Crystal record: NbMoCo (Cm)

This crystal was modelled from WMoCo (Imm2; itself made from W by substitution) by replacing W by Nb, then rearranging the Co and Mo atoms into a pattern of space group Cm.

Structure relaxed by PBEsol in our DFT code. Also run on that structure: the hybrid HSE06 (our DFT code).

Computing times, on virtual CPUs of a shared AMD EPYC server
Method | k-points | One run
PBEsol (our DFT code) | 6×6×6 | 2.3 min on 1 CPU
r2SCAN (VASP) | 6×6×6 | not given
HSE06 (our DFT code) | 6×6×6 | 6.9 min on 8 CPUs
One run is the wall time to compute the 12-atom cell from scratch, at fixed geometry with those k-points, plus any analysis of its bands, orbitals and charges, which differs between methods.

The properties listed below are for a state with no moment on Co. HSE06 tends to make a metal's bands too wide and its moments too large, so a GGA is often nearer to measurement. The density of states is a broadened average over interpolated bands, and can be 20% or more from the value at the Fermi level itself. In PBEsol another ordering, of space group Cm, lies 88 meV/atom lower.

Property | PBEsol | HSE06
Formation energy (eV/atom) | 0.106 | n/a
Volume per atom (Å³) | 14.38 | n/a
Density of states within 0.4 eV of E_F (states/eV per atom) | 1.04 | 0.66

It has no band gap in PBEsol, and the states at the Fermi level are mainly Co d, Mo d and Nb d. It has none in HSE06 either. The machine-learned potential SevenNet-0 has no result, as it relaxes the crystal to another structure.

The crystal is monoclinic (Cm). Its primitive cell in extended XYZ format, in Å:
12
Lattice="0.1233 5.4634 0.0127 5.4634 0.1233 0.0127 -1.411 -1.411 -5.7898" pbc="T T T"
Co 4.077 1.407 -1.795
Co 5.421 0.127 -0.104
Co 2.776 0.106 -0.05
Co 2.797 2.751 -0.104
Mo 1.497 1.356 -1.714
Mo 4.15 4.291 -1.701
Mo 1.47 4.14 -1.666
Mo 5.435 2.765 -0.175
Nb -0.086 0.102 -3.96
Nb 2.64 -0.03 -3.872
Nb 0.143 2.813 -3.918
Nb 2.895 2.708 -3.947